Relaxed structures: Ru

Hydrostatic pressure was applied to Ru. The atoms and the lattice relaxed at each pressure.

Ru (P63/mmc), at 2.5 GPa, relaxed in PBEsol (VASP):
{"group": "P6_3/mmc", "cell": {"a": 2.685, "c": 4.233}, "sites": [["Ru", "2c", "1/3", "2/3", 0.25]]}

Ru (P63/mmc), at 2.5 GPa, relaxed in PBE (GPAW):
{"group": "P6_3/mmc", "cell": {"a": 2.712, "c": 4.277}, "sites": [["Ru", "2c", "1/3", "2/3", 0.25]]}

Ru (P63/mmc), at 2.5 GPa, relaxed in LDA (SIESTA):
{"group": "P6_3/mmc", "cell": {"a": 2.675, "c": 4.216}, "sites": [["Ru", "2c", "1/3", "2/3", 0.25]]}

Ru (P63/mmc), at 5 GPa, relaxed in PBEsol (VASP):
{"group": "P6_3/mmc", "cell": {"a": 2.679, "c": 4.225}, "sites": [["Ru", "2c", "1/3", "2/3", 0.25]]}

Ru (P63/mmc), at 5 GPa, relaxed in PBE (GPAW):
{"group": "P6_3/mmc", "cell": {"a": 2.704, "c": 4.267}, "sites": [["Ru", "2c", "1/3", "2/3", 0.25]]}

Ru (P63/mmc), at 5 GPa, relaxed in LDA (SIESTA):
{"group": "P6_3/mmc", "cell": {"a": 2.669, "c": 4.209}, "sites": [["Ru", "2c", "1/3", "2/3", 0.25]]}

Ru (P63/mmc), at 7.5 GPa, relaxed in PBEsol (VASP):
{"group": "P6_3/mmc", "cell": {"a": 2.673, "c": 4.216}, "sites": [["Ru", "2c", "1/3", "2/3", 0.25]]}

Ru (P63/mmc), at 7.5 GPa, relaxed in PBE (GPAW):
{"group": "P6_3/mmc", "cell": {"a": 2.698, "c": 4.257}, "sites": [["Ru", "2c", "1/3", "2/3", 0.25]]}

Ru (P63/mmc), at 7.5 GPa, relaxed in LDA (SIESTA):
{"group": "P6_3/mmc", "cell": {"a": 2.663, "c": 4.201}, "sites": [["Ru", "2c", "1/3", "2/3", 0.25]]}

Ru (P63/mmc), at 10 GPa, relaxed in PBEsol (VASP):
{"group": "P6_3/mmc", "cell": {"a": 2.667, "c": 4.208}, "sites": [["Ru", "2c", "1/3", "2/3", 0.25]]}

Ru (P63/mmc), at 10 GPa, relaxed in PBE (GPAW):
{"group": "P6_3/mmc", "cell": {"a": 2.691, "c": 4.248}, "sites": [["Ru", "2c", "1/3", "2/3", 0.25]]}

Ru (P63/mmc), at 10 GPa, relaxed in LDA (SIESTA):
{"group": "P6_3/mmc", "cell": {"a": 2.657, "c": 4.194}, "sites": [["Ru", "2c", "1/3", "2/3", 0.25]]}
